Hf3MoN4 (Cmmm)

Hf3MoN4 was built from Ti3MoN4 (Cmmm; itself made from TiN by substitution) by replacing Ti by Hf.

The geometry is from PBEsol (our DFT code, 420 eV cutoff) under symmetry constraints. Values from the machine-learned potential PET-OMat-S follow a separate relaxation.

Computing times, on virtual CPUs of a shared Intel Xeon (Granite Rapids) server
Method | k-points | One run
PBEsol (our DFT code) | 8×8×13 | 2 min on 1 CPU
SCAN (VASP) | 8×8×13 | not given
PET-OMat-S | n/a | under 1 s on 1 CPU
One run is the wall time to compute the 8-atom cell from scratch, at fixed geometry with those k-points, plus any analysis of its bands, orbitals and charges, which differs between methods.

The density of states is a broadened average over interpolated bands, and can be 20% or more from the value at the Fermi level itself.

Property | Method and value
Formation energy (eV/atom) | PBEsol gives −1.513, PET-OMat-S gives −1.440
Volume per atom (Å³) | PBEsol gives 11.04, PET-OMat-S gives 11.30
Bulk modulus (GPa) | PET-OMat-S gives 272
Density of states at E_F (states/eV per atom) | PBEsol gives 0.27
Highest phonon at Γ (cm⁻¹) | PBEsol gives 562, PET-OMat-S gives 544

It has no band gap in PBEsol, and the states at the Fermi level are mainly Mo d and Hf d.

At 0 K, PBEsol finds it unstable, with imaginary vibration at the zone centre (down to 37i cm⁻¹).

The crystal is orthorhombic, Cmmm (No. 65), with a = 6.260 Å, b = 8.912 Å, c = 3.165 Å. Its sites are N 4g (0.255, 0, 0), 4j (0, 0.254, 1/2); Hf 4e (1/4, 1/4, 0), 2c (0, 1/2, 1/2); Mo 2d (0, 0, 1/2).